HfZrPd2Si2 (Pmc21)

HfZrPd2Si2 was derived from HfZrPt2Si2 (Pmc21; itself made from HfPtSi by substitution) by replacing Pt by Pd.

We optimised the atoms and lattice with plane-wave PBEsol in VASP, keeping the symmetry. For comparison we relaxed it with the machine-learned potential MACE-MPA-0.

Computing times, on virtual CPUs of a shared server
Method | k-points | One run
PBEsol (VASP) | 6×3×4 | 2.9 min on 1 CPU
MACE-MPA-0 | n/a | under 1 s on 1 CPU
One run is the wall time to compute the 12-atom cell from scratch, at fixed geometry with those k-points, plus any analysis of its bands, orbitals and charges, which differs between methods.

{"space_group": "Pmc21 (No. 26)", "abc_angstrom": [3.856, 7.548, 6.558], "angles": [90, 90, 90], "sites": [["Si", "2b", 0.5, 0.1262, 0.2397], ["Si", "2a", 0, 0.6262, 0.2612], ["Zr", "2b", 0.5, 0.4293, 0.4732], ["Hf", "2a", 0, 0.0705, 0.5271], ["Pd", "2b", 0.5, 0.1865, 0.8567], ["Pd", "2a", 0, 0.3089, 0.1422]]}

Property | Method and value
Formation energy (eV/atom) | PBEsol gives −1.059, MACE-MPA-0 gives −0.986
Volume per atom (Å³) | PBEsol gives 15.91, MACE-MPA-0 gives 16.45
Bulk modulus (GPa) | MACE-MPA-0 gives 168

It has no band gap in PBEsol.

At 0 K, MACE-MPA-0 finds no imaginary vibration in a supercell of 48 atoms.